Relaxed structures: Ag3Sn

The amount of Sb in Ag3Sn was varied, by putting it in place of one Sn atom in cells of 32 and 16 atoms. In each cell the atoms and the lattice relaxed.

Sb substituting for Sn in Ag3Sn (Pmmn), 12.5% Sb, relaxed in PBEsol (VASP):
{"group": "Imm2", "cell": {"a": 9.518, "b": 11.925, "c": 10.281}, "sites": [["Ag", "4c", 0.2489, 0.5, 0.1612], ["Ag", "4c", 0.2499, 0.5, 0.6627], ["Ag", "4d", 0, 0.1262, 0.0832], ["Ag", "4d", 0, 0.1263, 0.5799], ["Ag", "4d", 0, 0.2504, 0.3371], ["Ag", "4d", 0, 0.2512, 0.8376], ["Ag", "4d", 0, 0.3744, 0.0818], ["Ag", "4d", 0, 0.375, 0.582], ["Ag", "8e", 0.2488, 0.3748, 0.4191], ["Ag", "8e", 0.2499, 0.1247, 0.418], ["Sb", "2a", 0, 0, 0.8337], ["Sn", "2a", 0, 0, 0.3338], ["Sn", "2b", 0, 0.5, 0.3339], ["Sn", "2b", 0, 0.5, 0.8343], ["Sn", "8e", 0.2497, 0.2495, 0.6663]]}

Sb substituting for Sn in Ag3Sn (Pmmn), 25% Sb, relaxed in PBEsol (VASP):
{"group": "Fmm2", "cell": {"a": 9.554, "b": 11.851, "c": 10.325}, "sites": [["Ag", "8c", 0, 0.1254, 0.5803], ["Ag", "8c", 0, 0.1263, 0.0823], ["Ag", "8c", 0, 0.2496, 0.3367], ["Ag", "8d", 0.2483, 0, 0.1618], ["Ag", "16e", 0.2485, 0.1252, 0.4192], ["Sb", "4a", 0, 0, 0.834], ["Sn", "4a", 0, 0, 0.3332], ["Sn", "8b", 0.25, 0.25, 0.1668]]}
